Computed properties of BaCaPd4Sb4 (I4/mmm)

BaCaPd4Sb4 was derived from BaPd2As2 (P4/mmm) by replacing 50% of the Ba by Ca in an ordered pattern, then replacing As by Sb.

The geometry is from r2SCAN (VASP, 520 eV cutoff) under symmetry constraints. Values from PBEsol (VASP) and the machine-learned potential PET-OMAD-S follow a separate relaxation.

Computing times, on virtual CPUs of a shared Intel Xeon server
Method | k-points | One run
r2SCAN (VASP) | 6×6×6 | not given
r2SCAN (GPAW) | 6×6×6 | 6.6 min on 8 CPUs
PBEsol (VASP) | 6×6×6 | not given
PET-OMAD-S | n/a | under 1 s on 1 CPU
One run is the wall time to compute the 10-atom cell from scratch, at fixed geometry with those k-points, plus any analysis of its bands, orbitals and charges, which differs between methods.

A machine-learned potential finds that this structure, once disturbed, distorts and gains at least 18 meV per atom. The density of states is a broadened average over interpolated bands, and can be 20% or more from the value at the Fermi level itself.

data_BaCaPd4Sb4
_symmetry_space_group_name_H-M 'I4/mmm'
_symmetry_Int_Tables_number 139
_cell_length_a 6.332
_cell_length_b 6.332
_cell_length_c 12.209
_cell_angle_alpha 90
_cell_angle_beta 90
_cell_angle_gamma 90
loop_
_atom_site_label
_atom_site_fract_x
_atom_site_fract_y
_atom_site_fract_z
Sb1 0 0.5 0.1253
Pd1 0.25 0.25 0.25
Ca1 0 0 0
Ba1 0 0 0.5

At 0 K, PET-OMAD-S finds a vibration that is very soft or unstable.

Method | Formation energy (eV/atom) | Volume per atom (Å³) | Bulk modulus (GPa) | Density of states at E_F (states/eV per atom)
r2SCAN | −0.697 | 24.48 | n/a | 0.33
PBEsol | −0.637 | 23.58 | n/a | 0.38
PET-OMAD-S | −0.625 | 23.44 | 71 | n/a

It has no band gap in r2SCAN, and the states at the Fermi level are mainly Pd d and Sb p.